Relaxed structures: Sn2O3

Biaxial strain was applied to Sn2O3 in the (001) plane. Positive strain is tensile. The atoms and the rest of the lattice relaxed, so that the only stress is the imposed one.

Sn2O3 (P21/c), relaxed in r2SCAN+D3(BJ):
{"group": "P2_1/c", "cell": {"a": 7.368, "b": 5.389, "c": 7.654, "beta": 114.21}, "sites": [["O", "4e", 0.0489, 0.5826, 0.8561], ["O", "4e", 0.1901, 0.0767, 0.0589], ["O", "4e", 0.3591, 0.6159, 0.2481], ["Sn", "4e", 0.0772, 0.7473, 0.6191], ["Sn", "4e", 0.4011, 0.2316, 0.337]]}

Sn2O3 (P21/c), -0.75% biaxial strain in the (001) plane, relaxed in r2SCAN:
{"group": "P2_1/c", "cell": {"a": 7.345, "b": 5.362, "c": 7.716, "beta": 113.94}, "sites": [["O", "4e", 0.0492, 0.5833, 0.8561], ["O", "4e", 0.1906, 0.0772, 0.0591], ["O", "4e", 0.3588, 0.6163, 0.2472], ["Sn", "4e", 0.0767, 0.7472, 0.6188], ["Sn", "4e", 0.4002, 0.2314, 0.3362]]}

Sn2O3 (P21/c), -0.75% biaxial strain in the (001) plane, relaxed in PBEsol:
{"group": "P2_1/c", "cell": {"a": 7.315, "b": 5.363, "c": 7.673, "beta": 113.69}, "sites": [["O", "4e", 0.0536, 0.5807, 0.8579], ["O", "4e", 0.1921, 0.0792, 0.0566], ["O", "4e", 0.3619, 0.619, 0.2538], ["Sn", "4e", 0.079, 0.7467, 0.619], ["Sn", "4e", 0.3998, 0.2308, 0.3418]]}

Sn2O3 (P21/c), -0.75% biaxial strain in the (001) plane, relaxed in r2SCAN+D3(BJ):
{"group": "P2_1/c", "cell": {"a": 7.312, "b": 5.349, "c": 7.685, "beta": 113.99}, "sites": [["O", "4e", 0.0499, 0.5835, 0.8564], ["O", "4e", 0.1915, 0.0771, 0.0589], ["O", "4e", 0.3597, 0.616, 0.2487], ["Sn", "4e", 0.0769, 0.7472, 0.6191], ["Sn", "4e", 0.4011, 0.2304, 0.3382]]}

Sn2O3 (P21/c), -1.5% biaxial strain in the (001) plane, relaxed in r2SCAN:
{"group": "P2_1/c", "cell": {"a": 7.29, "b": 5.322, "c": 7.749, "beta": 113.73}, "sites": [["O", "4e", 0.0502, 0.5842, 0.8564], ["O", "4e", 0.1921, 0.0776, 0.0592], ["O", "4e", 0.3594, 0.6165, 0.2479], ["Sn", "4e", 0.0763, 0.7471, 0.6188], ["Sn", "4e", 0.4004, 0.2302, 0.3375]]}

Sn2O3 (P21/c), -1.5% biaxial strain in the (001) plane, relaxed in PBEsol:
{"group": "P2_1/c", "cell": {"a": 7.26, "b": 5.322, "c": 7.705, "beta": 113.44}, "sites": [["O", "4e", 0.0546, 0.5816, 0.8582], ["O", "4e", 0.1936, 0.0798, 0.0565], ["O", "4e", 0.3625, 0.6193, 0.2546], ["Sn", "4e", 0.0787, 0.7466, 0.619], ["Sn", "4e", 0.3999, 0.2295, 0.3429]]}

Sn2O3 (P21/c), -1.5% biaxial strain in the (001) plane, relaxed in r2SCAN+D3(BJ):
{"group": "P2_1/c", "cell": {"a": 7.257, "b": 5.308, "c": 7.718, "beta": 113.77}, "sites": [["O", "4e", 0.0509, 0.5845, 0.8568], ["O", "4e", 0.193, 0.0775, 0.0589], ["O", "4e", 0.3603, 0.6163, 0.2494], ["Sn", "4e", 0.0766, 0.747, 0.6191], ["Sn", "4e", 0.4013, 0.2292, 0.3395]]}

Sn2O3 (P21/c), -2.25% biaxial strain in the (001) plane, relaxed in r2SCAN:
{"group": "P2_1/c", "cell": {"a": 7.234, "b": 5.281, "c": 7.784, "beta": 113.52}, "sites": [["O", "4e", 0.0512, 0.5853, 0.8567], ["O", "4e", 0.1936, 0.0781, 0.0593], ["O", "4e", 0.3599, 0.6168, 0.2485], ["Sn", "4e", 0.0758, 0.7469, 0.6189], ["Sn", "4e", 0.4006, 0.229, 0.3387]]}

Sn2O3 (P21/c), -2.25% biaxial strain in the (001) plane, relaxed in PBEsol:
{"group": "P2_1/c", "cell": {"a": 7.204, "b": 5.282, "c": 7.74, "beta": 113.2}, "sites": [["O", "4e", 0.0557, 0.5827, 0.8585], ["O", "4e", 0.1951, 0.0803, 0.0565], ["O", "4e", 0.363, 0.6196, 0.2553], ["Sn", "4e", 0.0784, 0.7464, 0.619], ["Sn", "4e", 0.4001, 0.2283, 0.3441]]}

Sn2O3 (P21/c), -2.25% biaxial strain in the (001) plane, relaxed in r2SCAN+D3(BJ):
{"group": "P2_1/c", "cell": {"a": 7.202, "b": 5.268, "c": 7.754, "beta": 113.56}, "sites": [["O", "4e", 0.0519, 0.5856, 0.8571], ["O", "4e", 0.1946, 0.078, 0.059], ["O", "4e", 0.3608, 0.6166, 0.2501], ["Sn", "4e", 0.0761, 0.7469, 0.6191], ["Sn", "4e", 0.4016, 0.2281, 0.3407]]}

Sn2O3 (P21/c), -2.25% biaxial strain in the (001) plane, other dimensions held, relaxed in r2SCAN:
{"group": "P2_1/c", "cell": {"a": 7.234, "b": 5.281, "c": 7.656, "beta": 113.68}, "sites": [["O", "4e", 0.0522, 0.5842, 0.8573], ["O", "4e", 0.1935, 0.0783, 0.0578], ["O", "4e", 0.3614, 0.6163, 0.2515], ["Sn", "4e", 0.0777, 0.747, 0.6195], ["Sn", "4e", 0.4018, 0.2279, 0.3418]]}

Sn2O3 (P21/c), -2.25% biaxial strain in the (001) plane, other dimensions held, relaxed in PBEsol:
{"group": "P2_1/c", "cell": {"a": 7.204, "b": 5.282, "c": 7.614, "beta": 113.47}, "sites": [["O", "4e", 0.057, 0.581, 0.8593], ["O", "4e", 0.1949, 0.0807, 0.055], ["O", "4e", 0.3649, 0.6194, 0.2588], ["Sn", "4e", 0.0804, 0.7464, 0.6198], ["Sn", "4e", 0.4014, 0.2276, 0.3478]]}

Sn2O3 (P21/c), -2.25% biaxial strain in the (001) plane, other dimensions held, relaxed in r2SCAN+D3(BJ):
{"group": "P2_1/c", "cell": {"a": 7.201, "b": 5.268, "c": 7.626, "beta": 113.73}, "sites": [["O", "4e", 0.0529, 0.5843, 0.8577], ["O", "4e", 0.1944, 0.0782, 0.0574], ["O", "4e", 0.3624, 0.6161, 0.2531], ["Sn", "4e", 0.078, 0.747, 0.6198], ["Sn", "4e", 0.4026, 0.2271, 0.3437]]}
